Relaxed structures: Cd3SeTe2

The amount of As in Cd3SeTe2 was varied, by putting it in place of one Te atom (site 2 of 3) in cells of 24 and 12 atoms. In each cell the atoms and the lattice relaxed.

Cd3SeTe2 (C222), relaxed in r2SCAN (our DFT code):
{"group": "C222", "cell": {"a": 6.423, "b": 19.235, "c": 6.413}, "sites": [["Cd", "4k", 0.25, 0.25, 0.2718], ["Cd", "8l", 0.2408, 0.0874, 0.7432], ["Se", "4h", 0, 0.1681, 0.5], ["Te", "2a", 0, 0, 0], ["Te", "2c", 0, 0.5, 0.5], ["Te", "4g", 0, 0.3304, 0]]}

Cd3SeTe2 (C222), relaxed in PBEsol (VASP):
{"group": "C222", "cell": {"a": 6.365, "b": 19.055, "c": 6.358}, "sites": [["Cd", "4k", 0.25, 0.25, 0.2713], ["Cd", "8l", 0.2412, 0.0873, 0.7434], ["Se", "4h", 0, 0.168, 0.5], ["Te", "2a", 0, 0, 0], ["Te", "2c", 0, 0.5, 0.5], ["Te", "4g", 0, 0.3304, 0]]}

Cd3SeTe2 (C222), relaxed in vdW-DF3-opt2 (Quantum ESPRESSO):
{"group": "C222", "cell": {"a": 6.401, "b": 19.162, "c": 6.394}, "sites": [["Cd", "4k", 0.25, 0.25, 0.2719], ["Cd", "8l", 0.2409, 0.0874, 0.7433], ["Se", "4h", 0, 0.168, 0.5], ["Te", "2a", 0, 0, 0], ["Te", "2c", 0, 0.5, 0.5], ["Te", "4g", 0, 0.3303, 0]]}

Cd3SeTe2 (C222), relaxed in rev-vdW-DF2 (Quantum ESPRESSO):
{"group": "C222", "cell": {"a": 6.442, "b": 19.287, "c": 6.433}, "sites": [["Cd", "4k", 0.25, 0.25, 0.2721], ["Cd", "8l", 0.2411, 0.0874, 0.7435], ["Se", "4h", 0, 0.168, 0.5], ["Te", "2a", 0, 0, 0], ["Te", "2c", 0, 0.5, 0.5], ["Te", "4g", 0, 0.3303, 0]]}

Cd3SeTe2 (C222), relaxed in r2SCAN+rVV10 (our DFT code):
{"group": "C222", "cell": {"a": 6.387, "b": 19.12, "c": 6.374}, "sites": [["Cd", "4k", 0.25, 0.25, 0.2724], ["Cd", "8l", 0.2409, 0.0875, 0.7432], ["Se", "4h", 0, 0.168, 0.5], ["Te", "2a", 0, 0, 0], ["Te", "2c", 0, 0.5, 0.5], ["Te", "4g", 0, 0.3303, 0]]}

Cd3SeTe2 (C222), relaxed in B3LYP (our DFT code):
{"group": "C222", "cell": {"a": 6.53, "b": 19.572, "c": 6.525}, "sites": [["Cd", "4k", 0.25, 0.25, 0.2701], ["Cd", "8l", 0.2413, 0.0872, 0.7435], ["Se", "4h", 0, 0.1681, 0.5], ["Te", "2a", 0, 0, 0], ["Te", "2c", 0, 0.5, 0.5], ["Te", "4g", 0, 0.3306, 0]]}

Cd3SeTe2 (C222), relaxed in HSE06 (VASP):
{"group": "C222", "cell": {"a": 6.423, "b": 19.267, "c": 6.423}, "sites": [["Cd", "4k", 0.25, 0.25, 0.2709], ["Cd", "8l", 0.241, 0.0873, 0.7433], ["Se", "4h", 0, 0.1681, 0.5], ["Te", "2a", 0, 0, 0], ["Te", "2c", 0, 0.5, 0.5], ["Te", "4g", 0, 0.3306, 0]]}

Cd3SeTe2 (C222), relaxed in LDA (SIESTA):
{"group": "C222", "cell": {"a": 6.303, "b": 18.865, "c": 6.292}, "sites": [["Cd", "4k", 0.25, 0.25, 0.2718], ["Cd", "8l", 0.2411, 0.0874, 0.7435], ["Se", "4h", 0, 0.1679, 0.5], ["Te", "2a", 0, 0, 0], ["Te", "2c", 0, 0.5, 0.5], ["Te", "4g", 0, 0.3303, 0]]}

As substituting for Te (site 2 of 3) in Cd3SeTe2 (C222), 12.5% As, spin-polarized, relaxed in r2SCAN (our DFT code):
24
Lattice="6.3403 -0.0001 6.3355 -6.3403 0.0001 6.3355 3.1704 -9.6627 0" pbc="T T T"
Cd 1.658 -7.976 1.611
Cd 1.629 -1.589 1.773
Se 3.182 -6.43 3.172
Se 0.014 -3.251 3.163
Te -3.17 0 3.169
As 3.17 0 3.169
Cd 4.797 -8.079 4.566
Cd 1.593 -4.842 4.629
Cd 4.714 -1.584 4.566
Cd -1.659 -7.968 4.72
Cd -1.511 -1.695 4.72
Te 3.167 -9.621 6.335
Te 6.319 -6.42 6.308
Te 3.192 -3.243 6.308
Te 6.344 -0.042 6.335
Te 0.021 -6.419 6.364
Te -3.191 -3.244 6.364
Cd 1.513 -1.686 7.946
Cd -1.585 -4.831 8.046
Cd 4.755 -4.831 8.038
Cd 1.542 -8.073 8.109
Se 3.157 -6.412 9.499
Se -0.012 -3.233 9.507
Cd 1.578 -4.82 10.965

As substituting for Te (site 2 of 3) in Cd3SeTe2 (C222), 12.5% As, spin-polarized, relaxed in PBEsol (VASP):
24
Lattice="6.2807 0 6.284 -6.2807 0 6.284 3.1403 -9.5734 0" pbc="T T T"
Cd 1.64 -7.905 1.596
Cd 1.613 -1.574 1.75
Se 3.153 -6.372 3.146
Se 0.014 -3.215 3.137
Te -3.14 0 3.144
As 3.14 0 3.143
Cd 4.751 -8.003 4.535
Cd 4.67 -1.57 4.535
Cd 1.578 -4.794 4.594
Cd -1.643 -7.899 4.686
Cd -1.498 -1.675 4.686
Te 3.139 -9.528 6.284
Te 0.023 -6.36 6.309
Te 6.257 -6.361 6.259
Te -3.163 -3.214 6.309
Te 3.164 -3.212 6.259
Te 6.282 -0.045 6.284
Cd 1.501 -1.668 7.881
Cd 1.527 -7.999 8.034
Cd -1.57 -4.787 7.975
Cd 4.71 -4.787 7.975
Se 3.126 -6.359 9.421
Se -0.012 -3.202 9.431
Cd 1.562 -4.78 10.878

As substituting for Te (site 2 of 3) in Cd3SeTe2 (C222), 12.5% As, spin-polarized, relaxed in r2SCAN+rVV10 (our DFT code):
24
Lattice="6.301 0 6.2943 -6.301 0 6.2943 3.1506 -9.6149 0" pbc="T T T"
Cd 1.648 -7.938 1.597
Cd 1.618 -1.583 1.764
Se 0.012 -3.233 3.143
Te -3.151 0 3.148
As 3.151 0 3.149
Se 3.161 -6.399 3.151
Cd 4.765 -8.038 4.534
Cd 4.686 -1.577 4.534
Cd 1.582 -4.818 4.596
Cd -1.648 -7.929 4.692
Cd -1.502 -1.686 4.692
Te 3.146 -9.567 6.294
Te 0.023 -6.386 6.324
Te 6.278 -6.388 6.265
Te -3.174 -3.229 6.324
Te 3.174 -3.227 6.265
Te 6.305 -0.048 6.294
Cd 1.503 -1.677 7.892
Cd -1.575 -4.807 7.997
Cd 4.726 -4.807 7.989
Cd 1.533 -8.032 8.058
Se 3.138 -6.382 9.437
Se -0.01 -3.216 9.445
Cd 1.569 -4.797 10.891

As substituting for Te (site 2 of 3) in Cd3SeTe2 (C222), 12.5% As, spin-polarized, relaxed in LDA (SIESTA):
24
Lattice="6.2171 0.0002 6.2201 -6.2171 -0.0002 6.2201 3.1083 -9.4878 0" pbc="T T T"
Cd 1.624 -7.834 1.58
Cd 1.599 -1.558 1.734
Se 3.12 -6.315 3.116
Se 0.014 -3.185 3.103
Te -3.109 0 3.114
As 3.109 0 3.111
Cd 4.703 -7.932 4.485
Cd 1.561 -4.749 4.546
Cd 4.623 -1.556 4.485
Cd -1.628 -7.826 4.639
Cd -1.481 -1.662 4.639
Te 3.106 -9.439 6.22
Te 0.025 -6.302 6.247
Te 6.191 -6.306 6.193
Te -3.134 -3.186 6.247
Te 3.135 -3.182 6.193
Te 6.219 -0.048 6.22
Cd 1.484 -1.654 7.8
Cd -1.554 -4.744 7.895
Cd 4.663 -4.744 7.895
Cd 1.509 -7.93 7.954
Se 3.095 -6.302 9.323
Se -0.012 -3.173 9.336
Cd 1.547 -4.739 10.766

As substituting for Te (site 2 of 3) in Cd3SeTe2 (C222), 25% As, relaxed in r2SCAN (our DFT code):
{"group": "C222", "cell": {"a": 6.283, "b": 19.489, "c": 6.216}, "sites": [["As", "2c", 0, 0.5, 0.5], ["Cd", "4k", 0.25, 0.25, 0.2658], ["Cd", "8l", 0.2464, 0.4174, 0.7212], ["Se", "4h", 0, 0.1677, 0.5], ["Te", "2a", 0, 0, 0], ["Te", "4g", 0, 0.3341, 0]]}

As substituting for Te (site 2 of 3) in Cd3SeTe2 (C222), 25% As, relaxed in PBEsol (VASP):
{"group": "C222", "cell": {"a": 6.226, "b": 19.283, "c": 6.175}, "sites": [["As", "2c", 0, 0.5, 0.5], ["Cd", "4k", 0.25, 0.25, 0.2655], ["Cd", "8l", 0.2467, 0.4175, 0.7225], ["Se", "4h", 0, 0.1676, 0.5], ["Te", "2a", 0, 0, 0], ["Te", "4g", 0, 0.3341, 0]]}

As substituting for Te (site 2 of 3) in Cd3SeTe2 (C222), 25% As, relaxed in vdW-DF3-opt2 (Quantum ESPRESSO):
{"group": "C222", "cell": {"a": 6.258, "b": 19.392, "c": 6.211}, "sites": [["As", "2c", 0, 0.5, 0.5], ["Cd", "4k", 0.25, 0.25, 0.2665], ["Cd", "8l", 0.2462, 0.4175, 0.7222], ["Se", "4h", 0, 0.1675, 0.5], ["Te", "2a", 0, 0, 0], ["Te", "4g", 0, 0.3339, 0]]}

As substituting for Te (site 2 of 3) in Cd3SeTe2 (C222), 25% As, relaxed in rev-vdW-DF2 (Quantum ESPRESSO):
{"group": "C222", "cell": {"a": 6.301, "b": 19.554, "c": 6.241}, "sites": [["As", "2c", 0, 0.5, 0.5], ["Cd", "4k", 0.25, 0.25, 0.2655], ["Cd", "8l", 0.2468, 0.4174, 0.7218], ["Se", "4h", 0, 0.1677, 0.5], ["Te", "2a", 0, 0, 0], ["Te", "4g", 0, 0.3341, 0]]}

As substituting for Te (site 2 of 3) in Cd3SeTe2 (C222), 25% As, relaxed in r2SCAN+rVV10 (our DFT code):
{"group": "C222", "cell": {"a": 6.24, "b": 19.43, "c": 6.166}, "sites": [["As", "2c", 0, 0.5, 0.5], ["Cd", "4k", 0.25, 0.25, 0.2659], ["Cd", "8l", 0.2466, 0.4174, 0.7211], ["Se", "4h", 0, 0.1677, 0.5], ["Te", "2a", 0, 0, 0], ["Te", "4g", 0, 0.3341, 0]]}

As substituting for Te (site 2 of 3) in Cd3SeTe2 (C222), 25% As, relaxed in HSE06 (VASP):
{"group": "C222", "cell": {"a": 6.259, "b": 19.681, "c": 6.202}, "sites": [["As", "2c", 0, 0.5, 0.5], ["Cd", "4k", 0.25, 0.25, 0.2642], ["Cd", "8l", 0.247, 0.4167, 0.7214], ["Se", "4h", 0, 0.168, 0.5], ["Te", "2a", 0, 0, 0], ["Te", "4g", 0, 0.3341, 0]]}

As substituting for Te (site 2 of 3) in Cd3SeTe2 (C222), 25% As, relaxed in LDA (SIESTA):
{"group": "C222", "cell": {"a": 6.157, "b": 19.154, "c": 6.106}, "sites": [["As", "2c", 0, 0.5, 0.5], ["Cd", "4k", 0.25, 0.25, 0.2649], ["Cd", "8l", 0.2468, 0.4175, 0.722], ["Se", "4h", 0, 0.1677, 0.5], ["Te", "2a", 0, 0, 0], ["Te", "4g", 0, 0.3343, 0]]}
